Crystal record: YSc3In2N6 (C2/m)

The starting structure is that of ScN (Fm-3m), with 1/6 of the Sc replaced by Y and 1/3 of the Sc replaced by In in one ordered arrangement.

Structure relaxed by PBEsol in the program VASP. Relaxed separately: the machine-learned potential PET-OMat-S.

Computing times, on virtual CPUs of a shared server
Method | k-points | One run
PBEsol (VASP) | 6×6×4 | 6.8 min on 2 CPUs
PET-OMat-S | n/a | under 1 s on 1 CPU
One run is the wall time to compute the 12-atom cell from scratch, at fixed geometry with those k-points, plus any analysis of its bands, orbitals and charges, which differs between methods.

Property | PBEsol | PET-OMat-S
Band gap (eV) | 0.65 | n/a
Formation energy (eV/atom) | −1.241 | −1.133
Volume per atom (Å³) | 12.24 | 12.62
Bulk modulus (GPa) | 190 | 171
Harmonic-mean electron mass (m_e) | 0.305 | n/a
Harmonic-mean hole mass (m_e) | 0.50 | n/a
Shear modulus (GPa) | 120 | 109
Highest TO phonon at Γ (cm⁻¹) | 602 | 583

In PBEsol the gap is direct; the valence edge is mainly N p; the conduction edge is mainly Sc d.

At 0 K, PBEsol finds no imaginary vibration at the zone centre.

data_YSc3In2N6
_symmetry_space_group_name_H-M 'C2/m'
_symmetry_Int_Tables_number 12
_cell_length_a 10.335
_cell_length_b 4.622
_cell_length_c 6.511
_cell_angle_alpha 90
_cell_angle_beta 109.15
_cell_angle_gamma 90
loop_
_atom_site_label
_atom_site_fract_x
_atom_site_fract_y
_atom_site_fract_z
N1 0 0 0.5
N2 0.3351 0 0.1668
N3 0 0 0
N4 0.3305 0 0.6617
Sc1 0.1653 0 0.8274
Sc2 0 0.5 0.5
Y1 0 0.5 0
In1 0.1687 0 0.3322

Y has 6 N at 2.30 to 2.32 Å; Sc has 6 N at 2.25 to 2.33 Å; In has 6 N at 2.25 to 2.34 Å.